Relaxed structures: MoIr4Cu3Al4

One point defect at a time was put into MoIr4Cu3Al4: Al vacancy (next to 5 Al, 5 Cu and 2 Ir); Ir vacancy (next to 5 Al, 4 Cu, 2 Ir and 1 Mo). The perfect cell has 36 atoms. Its lattice was held, and the atoms relaxed.

MoIr4Cu3Al4 (C2), relaxed in PBEsol:
{"group": "C2", "cell": {"a": 8.132, "b": 4.631, "c": 8.678, "beta": 92.24}, "sites": [["Al", "4c", 0.0044, 0.7774, 0.7447], ["Al", "4c", 0.1677, 0.5638, 0.0039], ["Cu", "2a", 0, 0.0523, 0], ["Cu", "4c", 0.1631, 0.2601, 0.2464], ["Ir", "4c", 0.168, 0.2631, 0.7641], ["Ir", "4c", 0.1703, 0.9112, 0.4956], ["Mo", "2b", 0, 0.3964, 0.5]]}

A neutral Al vacancy (next to 5 Al, 5 Cu and 2 Ir) in MoIr4Cu3Al4 (C2), 36-atom cell, relaxed in r2SCAN:
35
Lattice="4.0616 6.9661 0.3546 -4.0616 6.9661 -0.3546 -1.1143 0 8.6373" pbc="T T T"
Al -2.537 9.346 -0.194
Cu 0.057 4.841 0.048
Cu 0.08 9.652 0.019
Al 1.184 7.213 0.159
Cu -3.063 8.103 1.904
Ir -1.678 10.469 1.878
Ir -1.583 5.823 1.995
Al -0.315 3.559 2.194
Cu 1.055 5.83 2.236
Al -0.398 8.236 2.161
Ir 2.353 8.212 2.225
Cu 1.027 10.544 2.219
Al -0.322 12.894 2.179
Ir -3.243 6.512 4.05
Ir -1.927 4.203 4.25
Ir -1.944 8.847 4.228
Mo -0.597 1.808 4.335
Mo -0.538 6.461 4.34
Mo -0.567 11.082 4.318
Ir 0.83 4.21 4.399
Ir 0.805 8.862 4.398
Ir 2.117 6.534 4.559
Ir -3.595 8.197 6.277
Cu -2.11 5.923 6.418
Cu -2.166 10.478 6.408
Al -0.804 12.917 6.427
Al -0.768 3.634 6.47
Al -0.821 8.314 6.456
Cu 1.851 8.198 6.747
Ir 0.544 5.887 6.762
Ir 0.547 10.613 6.754
Al -3.631 5.245 8.408
Al -2.485 2.644 8.482
Cu -1.182 0.273 8.601
Al 1.619 4.917 8.843

A neutral Al vacancy (next to 5 Al, 5 Cu and 2 Ir) in MoIr4Cu3Al4 (C2), 36-atom cell, relaxed in PBEsol:
35
Lattice="4.05 6.9471 0.358 -4.05 6.9471 -0.358 -1.1012 0 8.6082" pbc="T T T"
Al -2.462 9.247 -0.179
Cu 0.047 4.848 0.043
Cu 0.096 9.64 0.025
Al 1.178 7.191 0.161
Cu -3.053 8.076 1.912
Ir -1.663 10.441 1.888
Ir -1.576 5.801 2
Al -0.395 8.207 2.146
Al -0.298 3.545 2.175
Cu 1.053 5.815 2.239
Ir 2.358 8.184 2.241
Cu 1.031 10.509 2.226
Al -0.316 12.848 2.166
Ir -3.231 6.51 4.034
Ir -1.921 4.206 4.233
Ir -1.94 8.841 4.215
Mo -0.593 1.836 4.314
Mo -0.536 6.478 4.323
Mo -0.562 11.081 4.302
Ir 0.83 4.215 4.388
Ir 0.802 8.854 4.385
Ir 2.11 6.534 4.546
Ir -3.587 8.159 6.239
Cu -2.1 5.895 6.377
Cu -2.152 10.445 6.374
Al -0.807 12.87 6.405
Al -0.758 3.607 6.458
Al -0.833 8.273 6.451
Ir 0.54 5.86 6.72
Cu 1.848 8.17 6.716
Ir 0.546 10.573 6.717
Al -3.596 5.25 8.367
Al -2.462 2.63 8.451
Cu -1.176 0.272 8.572
Al 1.609 4.891 8.811

A neutral Ir vacancy (next to 5 Al, 4 Cu, 2 Ir and 1 Mo) in MoIr4Cu3Al4 (C2), 36-atom cell, relaxed in r2SCAN:
35
Lattice="4.0616 6.9661 0.3546 -4.0616 6.9661 -0.3546 -1.1143 0 8.6373" pbc="T T T"
Al -2.696 4.953 -0.178
Cu 0.002 9.567 0.019
Al 1.383 2.662 0.136
Cu -3.031 8.193 1.845
Ir -1.609 5.883 1.934
Ir -1.613 10.525 1.914
Al -0.333 3.598 2.221
Cu 1.064 5.845 2.157
Al -0.326 8.275 2.229
Al -0.293 12.918 2.218
Ir 2.406 8.204 2.268
Cu 1.059 10.51 2.276
Ir -3.206 6.542 4.055
Ir -1.974 8.874 4.214
Mo -0.59 1.781 4.335
Ir -1.944 4.207 4.281
Mo -0.501 6.416 4.313
Mo -0.586 11.088 4.332
Ir 0.806 4.214 4.404
Ir 2.135 6.476 4.531
Ir 0.815 8.801 4.463
Al -0.758 3.627 6.434
Cu -2.095 5.871 6.412
Ir -3.552 8.21 6.377
Al -0.871 8.336 6.414
Cu -2.191 10.557 6.399
Al -0.713 12.915 6.414
Cu 1.816 8.075 6.767
Ir 0.522 10.535 6.762
Al -2.463 2.602 8.479
Al -2.463 7.276 8.487
Cu -1.188 0.227 8.593
Cu -1.057 4.909 8.628
Al 0.229 7.27 8.738
Al 1.575 4.972 8.834

A neutral Ir vacancy (next to 5 Al, 4 Cu, 2 Ir and 1 Mo) in MoIr4Cu3Al4 (C2), 36-atom cell, relaxed in PBEsol:
35
Lattice="4.05 6.9471 0.358 -4.05 6.9471 -0.358 -1.1012 0 8.6082" pbc="T T T"
Al -2.683 4.926 -0.177
Cu 0.004 9.535 0.018
Al 1.379 2.639 0.141
Ir -1.602 5.859 1.942
Cu -3.023 8.162 1.85
Ir -1.605 10.487 1.915
Al -0.331 3.577 2.213
Cu 1.061 5.823 2.162
Al -0.319 8.24 2.22
Al -0.292 12.873 2.206
Ir 2.404 8.172 2.274
Cu 1.056 10.475 2.281
Ir -3.194 6.538 4.043
Ir -1.962 8.863 4.198
Mo -0.581 1.808 4.323
Ir -1.931 4.214 4.268
Mo -0.496 6.421 4.298
Mo -0.577 11.088 4.318
Ir 0.819 4.222 4.384
Ir 0.823 8.804 4.445
Ir 2.124 6.486 4.518
Ir -3.538 8.182 6.338
Al -0.733 3.638 6.415
Cu -2.087 5.851 6.386
Al -0.856 8.296 6.392
Cu -2.171 10.515 6.362
Al -0.721 12.873 6.396
Cu 1.825 8.06 6.736
Ir 0.52 10.499 6.725
Al -2.45 2.583 8.442
Al -2.452 7.245 8.457
Cu -1.171 0.227 8.565
Cu -1.053 4.891 8.609
Al 0.246 7.231 8.701
Al 1.578 4.942 8.797
